Computed properties of Sr2HfMnO6 (I4/m)

This crystal was derived from Sr2TiMnO6 (Pmmm) by replacing Ti by Hf, then relaxing it anew from a structure of space group I4/m.

Method
The geometry is from PBEsol (GPAW, 800 eV cutoff) under symmetry constraints. Single-point runs followed with r2SCAN (VASP). Values from the machine-learned potential PET-OMat-S follow a separate relaxation.

Computing times, on virtual CPUs of a shared server
Method | k-points | One run
PBEsol (GPAW) | 7×7×7 | 4.2 min on 8 CPUs
r2SCAN (VASP) | 7×7×7 | not given
PET-OMat-S | n/a | under 1 s on 1 CPU
One run is the wall time to compute the 10-atom cell from scratch, at fixed geometry with those k-points, plus any analysis of its bands, orbitals and charges, which differs between methods.

The formation energy's elemental references include antiferromagnetic fcc Mn. The spins were started parallel, and another order may lie lower.

Properties
Method | Band gap (eV) | Formation energy (eV/atom) | Spin moment per atom (μB) | Volume per atom (Å³)
PBEsol | 1.36 | −2.876 | 0.30 | 12.18
PET-OMat-S | n/a | n/a | n/a | 12.60
r2SCAN | 2.29 | n/a | 0.30 | n/a

In PBEsol the valence edge is mainly Mn d and O p; the conduction edge is mainly Mn d.

Stability
At 0 K, PET-OMat-S finds no imaginary vibration in a supercell of 80 atoms.

Structure
The crystal is tetragonal (I4/m). Its primitive cell in JSON:
{"lattice_angstrom": [[-2.7743, 2.7743, 3.9561], [2.7743, -2.7743, 3.9561], [2.7743, 2.7743, -3.9561]], "species": ["O", "O", "O", "O", "O", "O", "Hf", "Mn", "Sr", "Sr"], "fractional": [[0.2401, 0.2401, 0.0], [0.7599, 0.7599, 0.0], [0.2706, 0.209, 0.4796], [0.7294, 0.791, 0.5204], [0.209, 0.7294, 0.9384], [0.791, 0.2706, 0.0616], [0.5, 0.5, 0.0], [0.0, 0.0, 0.0], [0.75, 0.25, 0.5], [0.25, 0.75, 0.5]]}